Relaxed structures: In6P5As

In In6P5As, every As atom was replaced by N or Sb. Each began in the structure of In6P5As, and the atoms and the lattice relaxed within its symmetry.

In6P5As (C222), relaxed in r2SCAN:
{"group": "C222", "cell": {"a": 5.94, "b": 17.816, "c": 5.94}, "sites": [["As", "2c", 0, 0.5, 0.5], ["In", "4k", 0.25, 0.25, 0.2525], ["In", "8l", 0.2459, 0.0851, 0.7551], ["P", "2a", 0, 0, 0], ["P", "4g", 0, 0.332, 0], ["P", "4h", 0, 0.1671, 0.5]]}

In6P5N (C222), relaxed in r2SCAN:
{"group": "C222", "cell": {"a": 5.763, "b": 17.175, "c": 5.758}, "sites": [["In", "4k", 0.25, 0.25, 0.2369], ["In", "8l", 0.2276, 0.426, 0.7229], ["N", "2c", 0, 0.5, 0.5], ["P", "2a", 0, 0, 0], ["P", "4g", 0, 0.3405, 0], ["P", "4h", 0, 0.1643, 0.5]]}

In6P5N (C222), relaxed in PBEsol:
{"group": "C222", "cell": {"a": 5.736, "b": 17.095, "c": 5.735}, "sites": [["In", "4k", 0.25, 0.25, 0.2364], ["In", "8l", 0.2277, 0.426, 0.7226], ["N", "2c", 0, 0.5, 0.5], ["P", "2a", 0, 0, 0], ["P", "4g", 0, 0.3407, 0], ["P", "4h", 0, 0.1645, 0.5]]}

In6P5Sb (C222), relaxed in PBEsol:
{"group": "C222", "cell": {"a": 5.986, "b": 17.919, "c": 5.986}, "sites": [["In", "4k", 0.25, 0.25, 0.2582], ["In", "8l", 0.2373, 0.089, 0.7662], ["P", "2a", 0, 0, 0], ["P", "4g", 0, 0.3289, 0], ["P", "4h", 0, 0.1679, 0.5], ["Sb", "2c", 0, 0.5, 0.5]]}

In6P5Sb (C222), held on the lattice of In6P5As, relaxed in r2SCAN:
{"group": "C222", "cell": {"a": 5.94, "b": 17.817, "c": 5.94}, "sites": [["In", "4k", 0.25, 0.25, 0.2585], ["In", "8l", 0.2374, 0.089, 0.7665], ["P", "2a", 0, 0, 0], ["P", "4g", 0, 0.3287, 0], ["P", "4h", 0, 0.1678, 0.5], ["Sb", "2c", 0, 0.5, 0.5]]}

In6P5Sb (C222), held on the lattice of In6P5As, relaxed in PBEsol:
{"group": "C222", "cell": {"a": 5.913, "b": 17.732, "c": 5.913}, "sites": [["In", "4k", 0.25, 0.25, 0.259], ["In", "8l", 0.2374, 0.0891, 0.7669], ["P", "2a", 0, 0, 0], ["P", "4g", 0, 0.3286, 0], ["P", "4h", 0, 0.1676, 0.5], ["Sb", "2c", 0, 0.5, 0.5]]}
